Relaxed structures: Ga7Al3

One point defect at a time was put into Ga7Al3: Ga-on-Al antisite (next to 2 Al and 10 Ga); Ga vacancy (site 3 of 4); O interstitial. The perfect cell has 30 atoms. Its lattice was held, and the atoms relaxed.

Ga7Al3 (P-1), relaxed in r2SCAN:
{"group": "P-1", "cell": {"a": 3.946, "b": 5.86, "c": 7.875, "alpha": 104.75, "beta": 104.51, "gamma": 90.0}, "sites": [["Al", "1c", 0, 0.5, 0], ["Al", "2i", 0.2002, 0.1009, 0.4011], ["Ga", "1a", 0, 0, 0], ["Ga", "2i", 0.1994, 0.5997, 0.4005], ["Ga", "2i", 0.3976, 0.1982, 0.7941], ["Ga", "2i", 0.4019, 0.7005, 0.8046]]}

Ga7Al3 (P-1), relaxed in PBEsol:
{"group": "P-1", "cell": {"a": 3.929, "b": 5.888, "c": 7.898, "alpha": 104.45, "beta": 104.4, "gamma": 90.0}, "sites": [["Al", "1c", 0, 0.5, 0], ["Al", "2i", 0.2005, 0.1015, 0.4007], ["Ga", "1a", 0, 0, 0], ["Ga", "2i", 0.1988, 0.5997, 0.3997], ["Ga", "2i", 0.3976, 0.1981, 0.7952], ["Ga", "2i", 0.4014, 0.7005, 0.8032]]}

A neutral Ga-on-Al antisite (next to 2 Al and 10 Ga) in Ga7Al3 (P-1), 30-atom cell, relaxed in r2SCAN:
30
Lattice="1.5373 3.9461 -5.6544 -7.6239 -1.9731 0.0048 -1.5373 7.8922 5.6544" pbc="T T T"
Ga -5.087 3.959 -3.945
Ga -2.151 3.952 -3.372
Al 0.761 3.961 -2.82
Ga -3.96 5.927 -2.254
Ga -3.991 1.971 -2.245
Ga -1.057 1.978 -1.707
Ga -1.04 5.926 -1.696
Ga -5.772 -0.004 -1.11
Ga -5.764 3.954 -1.098
Ga -5.738 7.89 -1.127
Al -2.904 -0.013 -0.576
Al -2.925 3.947 -0.562
Al -2.878 7.898 -0.58
Ga -0.014 0.015 0.001
Ga -0.033 3.942 -0.01
Ga -7.614 5.913 0.005
Al -4.734 1.956 0.577
Al -4.709 5.944 0.569
Ga -4.67 9.858 0.571
Ga -1.897 1.964 1.115
Ga -1.86 5.921 1.122
Ga -1.824 9.866 1.135
Ga -6.587 3.928 1.684
Ga -6.595 7.898 1.693
Ga -3.662 3.944 2.252
Ga -3.626 7.878 2.278
Al -0.776 3.943 2.823
Al -8.368 5.912 2.85
Ga -5.472 5.923 3.35
Ga -2.557 5.911 3.971

A neutral Ga-on-Al antisite (next to 2 Al and 10 Ga) in Ga7Al3 (P-1), 30-atom cell, relaxed in PBEsol:
30
Lattice="1.528 3.929 -5.6864 -7.6498 -1.9645 -0.0147 -1.528 7.8581 5.6864" pbc="T T T"
Ga -5.088 3.937 -3.988
Ga -2.15 3.934 -3.405
Al 0.762 3.946 -2.839
Ga -4 1.965 -2.27
Ga -3.983 5.902 -2.282
Ga -1.065 1.968 -1.718
Ga -1.056 5.903 -1.707
Ga -5.795 -0.004 -1.138
Ga -5.788 3.936 -1.125
Ga -5.776 7.852 -1.146
Al -2.91 -0.015 -0.586
Al -2.925 3.935 -0.577
Al -2.898 7.866 -0.588
Ga -0.011 0.01 -0.002
Ga -0.022 3.926 -0.01
Ga -7.645 5.889 -0.012
Al -4.746 1.948 0.568
Al -4.733 5.912 0.568
Ga -4.711 9.817 0.569
Ga -1.882 1.96 1.115
Ga -1.86 5.897 1.126
Ga -1.832 9.823 1.139
Ga -6.596 3.912 1.679
Ga -6.604 7.866 1.689
Ga -3.665 3.925 2.259
Ga -3.643 7.848 2.283
Al -0.77 3.923 2.838
Al -8.398 5.884 2.843
Ga -5.5 5.896 3.369
Ga -2.571 5.884 3.988

A neutral Ga vacancy (site 3 of 4) in Ga7Al3 (P-1), 30-atom cell, relaxed in r2SCAN:
29
Lattice="1.5373 3.9461 -5.6544 -7.6239 -1.9731 0.0048 -1.5373 7.8922 5.6544" pbc="T T T"
Ga 1.496 3.914 -5.603
Ga -4.966 3.97 -3.931
Ga -1.921 3.86 -3.495
Al -6.792 1.987 -2.826
Al 0.725 7.894 -2.785
Ga -3.883 5.934 -2.266
Ga -3.894 1.941 -2.24
Ga -0.913 1.972 -1.813
Ga -1.041 5.904 -1.695
Ga -5.738 0.003 -1.103
Ga -5.76 3.955 -1.111
Ga -5.781 7.9 -1.148
Al -2.882 -0.044 -0.562
Al -2.883 3.948 -0.601
Al -2.964 7.954 -0.53
Ga -7.613 1.957 0.012
Ga -0.193 7.919 0.086
Al -4.672 1.982 0.58
Al -4.795 5.935 0.57
Al -4.733 9.872 0.59
Ga -1.805 1.987 1.054
Ga -1.943 5.906 1.164
Ga -6.628 3.925 1.676
Ga -6.721 7.868 1.677
Ga -3.619 7.963 2.213
Ga -3.67 3.959 2.263
Al -0.81 7.858 2.852
Ga -5.495 5.945 3.341
Ga -2.67 5.917 4.088

A neutral Ga vacancy (site 3 of 4) in Ga7Al3 (P-1), 30-atom cell, relaxed in PBEsol:
29
Lattice="1.528 3.929 -5.6864 -7.6498 -1.9645 -0.0147 -1.528 7.8581 5.6864" pbc="T T T"
Ga 1.471 3.915 -5.63
Ga -4.992 3.942 -3.942
Ga -1.987 3.838 -3.504
Al -6.86 1.949 -2.869
Al 0.74 7.865 -2.807
Ga -3.94 1.898 -2.251
Ga -3.914 5.927 -2.264
Ga -0.969 1.952 -1.807
Ga -1.061 5.883 -1.71
Ga -5.805 7.896 -1.181
Ga -5.783 -0.019 -1.105
Ga -5.802 3.926 -1.14
Al -2.904 3.914 -0.626
Al -2.881 -0.07 -0.548
Al -2.923 7.953 -0.538
Ga -7.642 1.935 -0.008
Ga -0.135 7.895 0.064
Al -4.793 5.92 0.541
Al -4.707 1.968 0.583
Al -4.754 9.81 0.588
Ga -1.838 1.986 1.094
Ga -1.903 5.867 1.13
Ga -6.617 3.912 1.668
Ga -6.711 7.855 1.67
Ga -3.612 7.907 2.214
Ga -3.677 3.96 2.267
Al -0.8 7.858 2.83
Ga -5.505 5.934 3.338
Ga -2.631 5.905 4.075

A neutral O interstitial in Ga7Al3 (P-1), 30-atom cell, relaxed in r2SCAN:
31
Lattice="1.5373 3.9461 -5.6544 -7.6239 -1.9731 0.0048 -1.5373 7.8922 5.6544" pbc="T T T"
O -1.811 2.981 -4.94
Ga -4.987 3.938 -3.999
Ga -2.099 4.156 -3.215
Al -6.811 2.001 -2.86
Al -6.83 5.876 -2.848
Ga -3.849 2.042 -2.304
Ga -4.017 5.961 -2.183
Ga -0.896 2.01 -1.794
Ga -0.929 5.994 -1.572
Ga -5.709 0.089 -1.189
Ga -5.672 3.9 -1.169
Ga -5.756 7.863 -1.078
Al -2.868 0.098 -0.691
Al -2.884 7.843 -0.553
Al -2.84 4.017 -0.505
Ga -0.098 0.036 0.004
Ga -7.59 1.931 0.016
Ga -7.449 5.888 0.009
Al -4.85 9.866 0.5
Al -4.708 2.068 0.603
Al -4.674 5.871 0.628
Ga -1.912 2.005 1.101
Ga -1.66 9.688 1.125
Ga -1.816 5.933 1.222
Ga -6.567 3.907 1.711
Ga -6.52 7.908 1.708
Ga -3.617 7.906 2.193
Ga -3.631 3.965 2.345
Al -8.32 5.848 2.92
Ga -5.491 5.92 3.357
Ga -2.59 5.928 4.003

A neutral O interstitial in Ga7Al3 (P-1), 30-atom cell, relaxed in PBEsol:
31
Lattice="1.528 3.929 -5.6864 -7.6498 -1.9645 -0.0147 -1.528 7.8581 5.6864" pbc="T T T"
O -1.833 2.966 -4.993
Ga -5.016 3.939 -4.043
Ga -2.116 4.138 -3.253
Al -6.849 1.996 -2.9
Al -6.862 5.856 -2.877
Ga -3.892 2.045 -2.332
Ga -4.03 5.933 -2.212
Ga -0.931 2.005 -1.803
Ga -0.952 5.97 -1.588
Ga -5.752 0.079 -1.205
Ga -5.71 3.888 -1.188
Ga -5.773 7.825 -1.094
Al -2.874 0.106 -0.717
Al -2.881 7.817 -0.559
Al -2.855 3.997 -0.519
Ga -0.084 0.028 -0.001
Ga -7.625 1.936 -0.016
Ga -7.489 5.864 0.006
Al -4.878 9.819 0.504
Al -4.728 2.042 0.581
Al -4.692 5.848 0.626
Ga -1.888 1.993 1.091
Ga -1.652 9.666 1.141
Ga -1.805 5.908 1.222
Ga -6.569 3.886 1.705
Ga -6.524 7.867 1.722
Ga -3.612 7.872 2.21
Ga -3.63 3.931 2.337
Al -8.335 5.823 2.92
Ga -5.49 5.88 3.375
Ga -2.584 5.892 4.022
